Orthorhombic Lu3Pt3In2Sn from first principles

This crystal was built from LaPtSn (P-62m) by replacing La by Lu, then replacing 66.7% of the Sn by In in an ordered pattern.

VASP relaxed the cell in r2SCAN, with PBE PAW potentials (In_d, Sn_d, Lu, Pt), a 500 eV cutoff, Gaussian smearing of 0.1 eV. A copy was also relaxed with PBE (VASP) and the machine-learned potential PET-OMAD-S.

Computing times, on virtual CPUs of a shared server
Method | k-points | One run
r2SCAN (VASP) | 5×5×8 | 3 min on 12 CPUs
PBE (VASP) | 5×5×8 | 2.3 min on 8 CPUs
PET-OMAD-S | n/a | under 1 s on 1 CPU
One run is the wall time to compute the 9-atom cell from scratch, at fixed geometry with those k-points, plus any analysis of its bands, orbitals and charges, which differs between methods.

The density of states is a broadened average over interpolated bands, and can be 20% or more from the value at the Fermi level itself.

{"space_group": "Amm2 (No. 38)", "abc_angstrom": [3.69, 13.215, 7.656], "angles": [90, 90, 90], "sites": [["In", "4e", 0.5, 0.3667, 0.3656], ["Sn", "2b", 0.5, 0, 0.2672], ["Lu", "4d", 0, 0.2025, 0.198], ["Lu", "2a", 0, 0, 0.6026], ["Pt", "4e", 0.5, 0.1658, 0.4984], ["Pt", "2a", 0, 0, 0.0062]]}

At 0 K, PET-OMAD-S finds no imaginary vibration in a supercell of 18 atoms.

Property | Method and value
Formation energy (eV/atom) | r2SCAN gives −1.117, PBE gives −0.982, PET-OMAD-S gives −1.002
Volume per atom (Å³) | r2SCAN gives 20.74, PBE gives 21.17, PET-OMAD-S gives 20.33
Bulk modulus (GPa) | PET-OMAD-S gives 111
Density of states within 0.4 eV of E_F (states/eV per atom) | r2SCAN gives 0.42, PBE gives 0.46

It has no band gap in r2SCAN, and the states at the Fermi level are mainly Lu d, Pt p and Pt d. Local-orbital PBE in the program CP2K has no result, as it failed a test of convergence.